AlPNAs (P-6m2)

AlPNAs was modelled from AlBNAs (P-6m2; itself made from BN by substitution) by replacing B by P.

PBE+D3(BJ): plane-wave DFT (VASP), gave the structure

Computing times, on virtual CPUs of a shared server
Method | k-points | One run
PBE+D3(BJ) (VASP) | 14×14×6 | 47 s on 1 CPU
SCAN (VASP) | 14×14×6 | 3.2 min on 1 CPU
One run is the wall time to compute the 4-atom cell from scratch, at fixed geometry with those k-points, plus any analysis of its bands, orbitals and charges, which differs between methods.

The cell's proportions changed by 40% as it relaxed. A machine-learned potential finds that this structure, once disturbed, distorts and gains at least 844 meV per atom. The density of states is a broadened average over interpolated bands, and can be 20% or more from the value at the Fermi level itself. The formation energy's elemental references include orthorhombic P. The Fermi velocity is from interpolated bands, which at times puts it 10 to 20% too low.

Property | PBE+D3(BJ)
Formation energy (eV/atom) | 0.619
Volume per atom (Å³) | 16.20
Density of states at E_F (states/eV per atom) | 0.65
Mean Fermi velocity (10⁵ m/s) | 4.0

It has no band gap in PBE+D3(BJ), and the states at the Fermi level are mainly N p and As p.

At 0 K, local-orbital vdW-DF-cx in the program SIESTA finds it unstable, with imaginary vibration at the zone centre (down to 256i cm⁻¹). In PBE+D3(BJ) it is unstable against its elements.

The crystal is hexagonal (P-6m2). Its primitive cell in POSCAR format:
AlPNAs
1.0
1.8741 3.246 0
1.8741 -3.246 0
0 0 -5.3276
P N Al As
1 1 1 1
Direct
0 0 0.5
0.6667 0.3333 0
0 0 0
0.3333 0.6667 0.5